Relaxed structures: RuIn3

Biaxial strain was applied to RuIn3 in the (110) plane. Positive strain is tensile. The atoms and the rest of the lattice relaxed, so that the only stress is the imposed one.

RuIn3 (P42/mnm), relaxed in BLYP (SIESTA):
{"group": "P4_2/mnm", "cell": {"a": 7.252, "c": 7.607}, "sites": [["In", "4c", 0, 0.5, 0], ["In", "8j", 0.1548, 0.8452, 0.264], ["Ru", "4g", 0.1582, 0.1582, 0.5]]}

RuIn3 (P42/mnm), -1.5% biaxial strain in the (110) plane, relaxed in HSE06 (VASP):
{"group": "Cmmm", "cell": {"a": 9.761, "b": 10.011, "c": 7.157}, "sites": [["In", "4e", 0.25, 0.25, 0], ["In", "4f", 0.25, 0.25, 0.5], ["In", "8n", 0, 0.3459, 0.2389], ["In", "8o", 0.1554, 0, 0.2631], ["Ru", "4g", 0.1549, 0.5, 0], ["Ru", "4j", 0, 0.1547, 0.5]]}

RuIn3 (P42/mnm), -1.5% biaxial strain in the (110) plane, relaxed in PBEsol (Quantum ESPRESSO):
{"group": "Cmmm", "cell": {"a": 9.717, "b": 9.975, "c": 7.112}, "sites": [["In", "4e", 0.25, 0.25, 0], ["In", "4f", 0.25, 0.25, 0.5], ["In", "8n", 0, 0.3447, 0.2395], ["In", "8o", 0.1563, 0, 0.2626], ["Ru", "4g", 0.1533, 0.5, 0], ["Ru", "4j", 0, 0.1531, 0.5]]}

RuIn3 (P42/mnm), -1.5% biaxial strain in the (110) plane, relaxed in r2SCAN (VASP):
{"group": "Cmmm", "cell": {"a": 9.795, "b": 10.051, "c": 7.193}, "sites": [["In", "4e", 0.25, 0.25, 0], ["In", "4f", 0.25, 0.25, 0.5], ["In", "8n", 0, 0.3457, 0.2384], ["In", "8o", 0.1554, 0, 0.2636], ["Ru", "4g", 0.1555, 0.5, 0], ["Ru", "4j", 0, 0.1552, 0.5]]}

RuIn3 (P42/mnm), -0.75% biaxial strain in the (110) plane, relaxed in HSE06 (VASP):
{"group": "Cmmm", "cell": {"a": 9.836, "b": 9.958, "c": 7.211}, "sites": [["In", "4e", 0.25, 0.25, 0], ["In", "4f", 0.25, 0.25, 0.5], ["In", "8n", 0, 0.3454, 0.2379], ["In", "8o", 0.1552, 0, 0.2631], ["Ru", "4g", 0.1551, 0.5, 0], ["Ru", "4j", 0, 0.155, 0.5]]}

RuIn3 (P42/mnm), -0.75% biaxial strain in the (110) plane, relaxed in PBEsol (Quantum ESPRESSO):
{"group": "Cmmm", "cell": {"a": 9.791, "b": 9.919, "c": 7.167}, "sites": [["In", "4e", 0.25, 0.25, 0], ["In", "4f", 0.25, 0.25, 0.5], ["In", "8n", 0, 0.3442, 0.2385], ["In", "8o", 0.1563, 0, 0.2625], ["Ru", "4g", 0.1536, 0.5, 0], ["Ru", "4j", 0, 0.1535, 0.5]]}

RuIn3 (P42/mnm), -0.75% biaxial strain in the (110) plane, relaxed in r2SCAN (VASP):
{"group": "Cmmm", "cell": {"a": 9.87, "b": 9.996, "c": 7.247}, "sites": [["In", "4e", 0.25, 0.25, 0], ["In", "4f", 0.25, 0.25, 0.5], ["In", "8n", 0, 0.3453, 0.2374], ["In", "8o", 0.1553, 0, 0.2636], ["Ru", "4g", 0.1557, 0.5, 0], ["Ru", "4j", 0, 0.1556, 0.5]]}

RuIn3 (P42/mnm), +0.75% biaxial strain in the (110) plane, relaxed in HSE06 (VASP):
{"group": "Cmmm", "cell": {"a": 9.862, "b": 9.984, "c": 7.32}, "sites": [["In", "4e", 0.25, 0.25, 0], ["In", "4f", 0.25, 0.25, 0.5], ["In", "8n", 0, 0.155, 0.2369], ["In", "8o", 0.1556, 0.5, 0.264], ["Ru", "4g", 0.1557, 0, 0], ["Ru", "4j", 0, 0.3445, 0.5]]}

RuIn3 (P42/mnm), +0.75% biaxial strain in the (110) plane, relaxed in PBEsol (Quantum ESPRESSO):
{"group": "Cmmm", "cell": {"a": 9.814, "b": 9.939, "c": 7.275}, "sites": [["In", "4e", 0.25, 0.25, 0], ["In", "4f", 0.25, 0.25, 0.5], ["In", "8n", 0, 0.1562, 0.2374], ["In", "8o", 0.1567, 0.5, 0.2635], ["Ru", "4g", 0.1542, 0, 0], ["Ru", "4j", 0, 0.346, 0.5]]}

RuIn3 (P42/mnm), +0.75% biaxial strain in the (110) plane, relaxed in r2SCAN (VASP):
{"group": "Cmmm", "cell": {"a": 9.895, "b": 10.019, "c": 7.357}, "sites": [["In", "4e", 0.25, 0.25, 0], ["In", "4f", 0.25, 0.25, 0.5], ["In", "8n", 0, 0.155, 0.2364], ["In", "8o", 0.1556, 0.5, 0.2645], ["Ru", "4g", 0.1563, 0, 0], ["Ru", "4j", 0, 0.3439, 0.5]]}

RuIn3 (P42/mnm), +1.5% biaxial strain in the (110) plane, relaxed in HSE06 (VASP):
{"group": "Cmmm", "cell": {"a": 9.817, "b": 10.059, "c": 7.375}, "sites": [["In", "4e", 0.25, 0.25, 0], ["In", "4f", 0.25, 0.25, 0.5], ["In", "8n", 0, 0.1549, 0.2368], ["In", "8o", 0.1561, 0.5, 0.2649], ["Ru", "4g", 0.1561, 0, 0], ["Ru", "4j", 0, 0.3444, 0.5]]}

RuIn3 (P42/mnm), +1.5% biaxial strain in the (110) plane, relaxed in PBEsol (Quantum ESPRESSO):
{"group": "Cmmm", "cell": {"a": 9.766, "b": 10.013, "c": 7.329}, "sites": [["In", "4e", 0.25, 0.25, 0], ["In", "4f", 0.25, 0.25, 0.5], ["In", "8n", 0, 0.1562, 0.2373], ["In", "8o", 0.1571, 0.5, 0.2644], ["Ru", "4g", 0.1545, 0, 0], ["Ru", "4j", 0, 0.3459, 0.5]]}

RuIn3 (P42/mnm), +1.5% biaxial strain in the (110) plane, relaxed in r2SCAN (VASP):
{"group": "Cmmm", "cell": {"a": 9.847, "b": 10.093, "c": 7.412}, "sites": [["In", "4e", 0.25, 0.25, 0], ["In", "4f", 0.25, 0.25, 0.5], ["In", "8n", 0, 0.1549, 0.2364], ["In", "8o", 0.1561, 0.5, 0.2653], ["Ru", "4g", 0.1567, 0, 0], ["Ru", "4j", 0, 0.3438, 0.5]]}

RuIn3 (P42/mnm), +1.5% biaxial strain in the (110) plane, relaxed in BLYP (SIESTA):
{"group": "Cmmm", "cell": {"a": 10.168, "b": 10.409, "c": 7.722}, "sites": [["In", "4e", 0.25, 0.25, 0], ["In", "4f", 0.25, 0.25, 0.5], ["In", "8n", 0, 0.1546, 0.2359], ["In", "8o", 0.1557, 0.5, 0.2655], ["Ru", "4g", 0.159, 0, 0], ["Ru", "4j", 0, 0.3416, 0.5]]}

RuIn3 (P42/mnm), +1.5% biaxial strain in the (110) plane, other dimensions held, relaxed in HSE06 (VASP):
{"group": "Cmmm", "cell": {"a": 9.91, "b": 10.059, "c": 7.375}, "sites": [["In", "4e", 0.25, 0.25, 0], ["In", "4f", 0.25, 0.25, 0.5], ["In", "8n", 0, 0.1548, 0.2363], ["In", "8o", 0.1555, 0.5, 0.2647], ["Ru", "4g", 0.1563, 0, 0], ["Ru", "4j", 0, 0.344, 0.5]]}

RuIn3 (P42/mnm), +1.5% biaxial strain in the (110) plane, other dimensions held, relaxed in PBEsol (Quantum ESPRESSO):
{"group": "Cmmm", "cell": {"a": 9.865, "b": 10.013, "c": 7.329}, "sites": [["In", "4e", 0.25, 0.25, 0], ["In", "4f", 0.25, 0.25, 0.5], ["In", "8n", 0, 0.156, 0.2368], ["In", "8o", 0.1566, 0.5, 0.2642], ["Ru", "4g", 0.1547, 0, 0], ["Ru", "4j", 0, 0.3455, 0.5]]}

RuIn3 (P42/mnm), +1.5% biaxial strain in the (110) plane, other dimensions held, relaxed in r2SCAN (VASP):
{"group": "Cmmm", "cell": {"a": 9.944, "b": 10.093, "c": 7.412}, "sites": [["In", "4e", 0.25, 0.25, 0], ["In", "4f", 0.25, 0.25, 0.5], ["In", "8n", 0, 0.1548, 0.2358], ["In", "8o", 0.1555, 0.5, 0.2652], ["Ru", "4g", 0.1569, 0, 0], ["Ru", "4j", 0, 0.3433, 0.5]]}
